Tetragonal Li3MgAl4 from first principles

Li3MgAl4 was derived from Li3MgIn4 (P-4m2; itself made from LiIn by substitution) by replacing In by Al.

How was it computed?
r2SCAN: meta-GGA DFT (VASP), gave the structure
PET-OMAD-S: machine-learned potential, relaxed for itself

Computing times, on virtual CPUs of a shared Intel Xeon server
Method | k-points | One run
r2SCAN (VASP) | 7×7×6 | 99 s on 1 CPU
PET-OMAD-S | n/a | under 1 s on 1 CPU
One run is the wall time to compute the 8-atom cell from scratch, at fixed geometry with those k-points, plus any analysis of its bands, orbitals and charges, which differs between methods.

The cell's proportions changed by 47% as it relaxed. The density of states is a broadened average over interpolated bands, and can be 20% or more from the value at the Fermi level itself.

Where are the atoms?
The crystal is tetragonal (P-4m2). Its primitive cell in extended XYZ format, in Å:
8
Lattice="4.3233 0 0 0 4.3233 0 0 0 7.1703" pbc="T T T"
Li 0 0 3.585
Li 0 2.162 5.3
Li 2.162 0 1.871
Mg 2.162 2.162 0
Al 0 0 0
Al 0 2.162 1.848
Al 2.162 2.162 3.585
Al 2.162 0 5.322

What does the calculation predict?
Formation energy (eV/atom): r2SCAN gives −0.095, PET-OMAD-S gives −0.076
Volume per atom (Å³): r2SCAN gives 16.75, PET-OMAD-S gives 16.69
Bulk modulus (GPa): PET-OMAD-S gives 46
Density of states at E_F (states/eV per atom): r2SCAN gives 0.36

It has no band gap in r2SCAN, and the states at the Fermi level are mainly Al p and Al s.

What is known of its stability?
At 0 K, PET-OMAD-S finds no imaginary vibration in a supercell of 32 atoms.